Monoclinic FeZnCr4O8 from first principles

The starting structure is that of CoZnCr4O8 (R3m), with Co replaced by Fe.

VASP relaxed the atoms and the lattice in PBE+U, with PBE PAW potentials (O, Cr_pv, Fe_pv, Zn), a 520 eV cutoff, Gaussian smearing of 0.05 eV, U = 3.7 eV on Cr d, U = 5.3 eV on Fe d and 5×5×5 k-points along the computed cell's own vectors. r2SCAN was run once at that geometry, with no U, from the same starting spins. Its potential for Cr has the 3p shell in the core. The spins are collinear and spin–orbit coupling is left out, so no moment has an orbital part. An atom's moment is the part within a sphere round it, so the atoms' moments needn't add up to the cell's. In a test, such moments on V to Ni lay typically 0.2 to 0.4 μB from measured ordered moments. In a test, a search of spin orders like the one below ended with antiparallel spins for three in four known antiferromagnets, and with parallel ones for seven in eight ferromagnets.

Computing times, on virtual CPUs of a shared Intel Xeon server
Method | k-points | Work | Runs | Total CPU time
PBE+U (VASP) | 5×5×5 | 1 cell of 28 atoms, relaxed | 6 | 8.7 h
r2SCAN (VASP) | 5×5×5 | 1 cell of 28 atoms, fixed geometry | 1 | 3.7 h
A total includes any relaxation, mostly from another method's geometry, and further runs for band edges, spin states, other properties or references, whose cells and meshes can differ.

The relaxed crystal lies within 0.1 Å of the higher symmetry I-4m2. In a test of crystals so near a higher symmetry, about one in twenty had stopped over 1 meV per atom short of its minimum. The PBE+U formation energy is against the pure elements, each relaxed by the same method but with no U on Cr or Fe. It includes the fitted corrections of Wang et al. (2021) that the Materials Project uses: −0.687 eV for each O, −1.999 eV for each Cr and −2.256 eV for each Fe. In a test on known compounds, such values lay typically 0.05 eV per atom from measured enthalpies, and over 0.18 in one case of ten. It doesn't show whether the crystal is stable against other compounds.

Net spin moment of the 28-atom cell: PBE+U gives 0.00 μB, r2SCAN gives 0.01 μB
Formation energy: PBE+U gives −2.222 eV/atom
Volume: PBE+U gives 10.99 Å³ per atom

In PBE+U the state given has antiparallel spins that cancel, and a gap at the computed k-points. Its spins started with sizes of 4 μB on Cr and 5 μB on Fe. The crystal was first relaxed from a start with parallel spins, and two other patterns of signs were then tried at that geometry. The lower lay 211 meV per atom of Cr or Fe below the first state, so it was relaxed in its turn and is the one given. The first had parallel spins, with a net moment of 32.00 μB for this cell. An order that wasn't tried may lie lower. The relaxation kept the symmetry of the atoms and their starting spins. Any distortions of under 0.02 Å were then averaged out. The crystal started in the space group R3m and ended in Cm. That change may belong to this one state at 0 K, and need not be seen in a sample.

The crystal is monoclinic, Cm (No. 8), with a = 10.360 Å, b = 6.050 Å, c = 10.361 Å, β = 108.5°. These and the sites are of the conventional cell, and the computed one has 28 atoms.

Element | Site | Position | Spin moment in PBE+U (μB) | Spin moment in r2SCAN (μB)
O | 2a | 0.4296, 0, 0.2956 | −0.01 | 0.00
O | 2a | 0.9299, 0, 0.7955 | −0.01 | 0.00
O | 4b | 0.4331, 0.2253, 0.0672 | 0.01 | 0.00
O | 4b | 0.4328, 0.2746, 0.5669 | 0.01 | 0.00
O | 2a | 0.2044, 0, 0.0701 | −0.01 | 0.00
O | 2a | 0.7044, 0, 0.5702 | −0.01 | 0.00
O | 2a | 0.6973, 0, 0.0817 | −0.03 | 0.04
O | 2a | 0.1965, 0, 0.5812 | 0.01 | −0.04
O | 4b | 0.1921, 0.2787, 0.3078 | 0.03 | −0.04
O | 4b | 0.1925, 0.2223, 0.8076 | −0.01 | 0.04
O | 2a | 0.9187, 0, 0.3034 | 0.01 | −0.04
O | 2a | 0.4184, 0, 0.8027 | −0.03 | 0.04
Cr | 4b | 0.3122, 0.2499, 0.6877 | 2.93 | −2.87
Cr | 2a | 0.0629, 0, 0.6871 | −2.94 | 2.88
Cr | 2a | 0.8126, 0, 0.4372 | −2.92 | 2.85
Cr | 2a | 0.3124, 0, 0.9371 | −2.95 | 2.89
Cr | 4b | 0.3125, 0.2504, 0.1876 | 2.94 | −2.87
Cr | 2a | 0.5627, 0, 0.1878 | −2.92 | 2.86
Fe | 2a | 0.1257, 0, 0.3744 | 3.72 | −3.59
Fe | 2a | 0.6240, 0, 0.8758 | −3.72 | 3.59
Zn | 2a | 0.9998, 0, 0.9997 | 0.00 | 0.00
Zn | 2a | 0.5002, 0, 0.5002 | 0.00 | 0.00